Relaxed structures: La2CdO2

In La2CdO2, a fraction x of the Cd atoms was replaced by Ni. Every composition used one cell of 10 atoms with 2 of these sites, and the atoms and the lattice relaxed.

La2CdO2 (Fmmm), relaxed in r2SCAN (our DFT code):
{"group": "Fmmm", "cell": {"a": 5.926, "b": 5.929, "c": 13.016}, "sites": [["Cd", "4a", 0, 0, 0], ["La", "8i", 0, 0, 0.3391], ["O", "8f", 0.25, 0.25, 0.25]]}

La2CdO2 (Fmmm), relaxed in PBEsol (our DFT code):
{"group": "Fmmm", "cell": {"a": 5.846, "b": 5.847, "c": 12.96}, "sites": [["Cd", "4a", 0, 0, 0], ["La", "8i", 0, 0, 0.3391], ["O", "8f", 0.25, 0.25, 0.25]]}

La2CdO2 (started in Fmmm), relaxed in LDA (VASP):
{"group": "I4/mmm", "cell": {"a": 4.094, "c": 12.792}, "sites": [["Cd", "2a", 0, 0, 0], ["La", "4e", 0, 0, 0.3402], ["O", "4d", 0, 0.5, 0.25]]}

La2CdO2 (Fmmm), relaxed in vdW-DF2 (VASP):
{"group": "Fmmm", "cell": {"a": 6.078, "b": 6.08, "c": 13.342}, "sites": [["Cd", "4a", 0, 0, 0], ["La", "8i", 0, 0, 0.3378], ["O", "8f", 0.25, 0.25, 0.25]]}

La2CdO2 (Fmmm), relaxed in r2SCAN+rVV10 (our DFT code):
{"group": "Fmmm", "cell": {"a": 5.902, "b": 5.905, "c": 12.899}, "sites": [["Cd", "4a", 0, 0, 0], ["La", "8i", 0, 0, 0.34], ["O", "8f", 0.25, 0.25, 0.25]]}

La2CdO2 (Fmmm), relaxed in HSE06 (our DFT code):
{"group": "Fmmm", "cell": {"a": 5.932, "b": 5.935, "c": 13.029}, "sites": [["Cd", "4a", 0, 0, 0], ["La", "8i", 0, 0, 0.3381], ["O", "8f", 0.25, 0.25, 0.25]]}

La4CdNiO4 (Cmmm), unstable to distortion according to a learned potential, relaxed in PBEsol (our DFT code):
{"group": "Cmmm", "cell": {"a": 5.73, "b": 12.816, "c": 5.72}, "sites": [["Cd", "2c", 0, 0.5, 0.5], ["La", "4i", 0, 0.343, 0], ["La", "4j", 0, 0.1552, 0.5], ["Ni", "2a", 0, 0, 0], ["O", "8m", 0.25, 0.25, 0.2522]]}

La4CdNiO4 (Cmmm), unstable to distortion according to a learned potential, relaxed in LDA (VASP):
{"group": "Cmmm", "cell": {"a": 5.669, "b": 12.663, "c": 5.659}, "sites": [["Cd", "2c", 0, 0.5, 0.5], ["La", "4i", 0, 0.3444, 0], ["La", "4j", 0, 0.1539, 0.5], ["Ni", "2a", 0, 0, 0], ["O", "8m", 0.25, 0.25, 0.2522]]}

La4CdNiO4 (Cmmm), unstable to distortion according to a learned potential, relaxed in vdW-DF2 (VASP):
{"group": "Cmmm", "cell": {"a": 5.954, "b": 13.246, "c": 5.947}, "sites": [["Cd", "2c", 0, 0.5, 0.5], ["La", "4i", 0, 0.3413, 0], ["La", "4j", 0, 0.1571, 0.5], ["Ni", "2a", 0, 0, 0], ["O", "8m", 0.25, 0.25, 0.2521]]}

La4CdNiO4 (Cmmm), unstable to distortion according to a learned potential, relaxed in r2SCAN+rVV10 (our DFT code):
{"group": "Cmmm", "cell": {"a": 5.781, "b": 12.85, "c": 5.768}, "sites": [["Cd", "2c", 0, 0.5, 0.5], ["La", "4i", 0, 0.3429, 0], ["La", "4j", 0, 0.1549, 0.5], ["Ni", "2a", 0, 0, 0], ["O", "8m", 0.25, 0.25, 0.2526]]}

La4CdNiO4 (Cmmm), unstable to distortion according to a learned potential, relaxed in HSE06 (our DFT code):
{"group": "Cmmm", "cell": {"a": 5.814, "b": 12.983, "c": 5.799}, "sites": [["Cd", "2c", 0, 0.5, 0.5], ["La", "4i", 0, 0.3405, 0], ["La", "4j", 0, 0.1572, 0.5], ["Ni", "2a", 0, 0, 0], ["O", "8m", 0.25, 0.25, 0.2526]]}

La2NiO2 (I4/mmm), relaxed in r2SCAN (our DFT code):
{"group": "I4/mmm", "cell": {"a": 3.981, "c": 12.834}, "sites": [["La", "4e", 0, 0, 0.3485], ["Ni", "2a", 0, 0, 0], ["O", "4d", 0, 0.5, 0.25]]}

La2NiO2 (I4/mmm), relaxed in PBEsol (our DFT code):
{"group": "I4/mmm", "cell": {"a": 3.926, "c": 12.637}, "sites": [["La", "4e", 0, 0, 0.3501], ["Ni", "2a", 0, 0, 0], ["O", "4d", 0, 0.5, 0.25]]}

La2NiO2 (I4/mmm), relaxed in LDA (VASP):
{"group": "I4/mmm", "cell": {"a": 3.872, "c": 12.497}, "sites": [["La", "4e", 0, 0, 0.3519], ["Ni", "2a", 0, 0, 0], ["O", "4d", 0, 0.5, 0.25]]}

La2NiO2 (I4/mmm), relaxed in vdW-DF2 (VASP):
{"group": "I4/mmm", "cell": {"a": 4.094, "c": 13.123}, "sites": [["La", "4e", 0, 0, 0.3472], ["Ni", "2a", 0, 0, 0], ["O", "4d", 0, 0.5, 0.25]]}

La2NiO2 (I4/mmm), relaxed in r2SCAN+rVV10 (our DFT code):
{"group": "I4/mmm", "cell": {"a": 3.96, "c": 12.733}, "sites": [["La", "4e", 0, 0, 0.3495], ["Ni", "2a", 0, 0, 0], ["O", "4d", 0, 0.5, 0.25]]}

La2NiO2 (I4/mmm), relaxed in HSE06 (our DFT code):
{"group": "I4/mmm", "cell": {"a": 3.987, "c": 12.869}, "sites": [["La", "4e", 0, 0, 0.3468], ["Ni", "2a", 0, 0, 0], ["O", "4d", 0, 0.5, 0.25]]}
